Computed properties of Sc5In3 (Cmmm)

Sc5In3 was built from Sc5Al3 (P4/mmm) by replacing Al by In, then relaxing it anew from a structure of space group Cmmm.

We optimised the atoms and lattice with plane-wave PBEsol in Quantum ESPRESSO, keeping the symmetry. We then ran r2SCAN (VASP) on the result.

Computing times, on virtual CPUs of a shared Intel Xeon server
Method | k-points | One run
PBEsol (Quantum ESPRESSO) | 7×7×8 | 4.4 min on 8 CPUs
r2SCAN (VASP) | 7×7×8 | not given
TM (VASP) | 7×7×8 | not given
One run is the wall time to compute the 8-atom cell from scratch, at fixed geometry with those k-points, plus any analysis of its bands, orbitals and charges, which differs between methods.

The density of states is a broadened average over interpolated bands, and can be 20% or more from the value at the Fermi level itself. In PBEsol another structure, of space group C2/m, lies 11 meV/atom lower.

Method | Formation energy (eV/atom) | Volume per atom (Å³) | Density of states at E_F (states/eV per atom)
PBEsol | −0.392 | 22.13 | 1.34
r2SCAN | n/a | n/a | 1.15

It has no band gap in PBEsol, and the states at the Fermi level are mainly Sc d. The machine-learned potential MACE-MPA-0 has no result, as it relaxes the crystal to another structure.

The crystal is orthorhombic (Cmmm). Its primitive cell in extended XYZ format, in Å:
8
Lattice="3.4891 -5.0673 0 3.4891 5.0673 0 0 0 5.0069" pbc="T T T"
In 3.489 0 0
In 3.489 -2.798 2.503
In 3.489 2.798 2.503
Sc 0 0 0
Sc 1.745 2.534 0
Sc 1.745 -2.534 0
Sc 1.887 0 2.503
Sc 5.091 0 2.503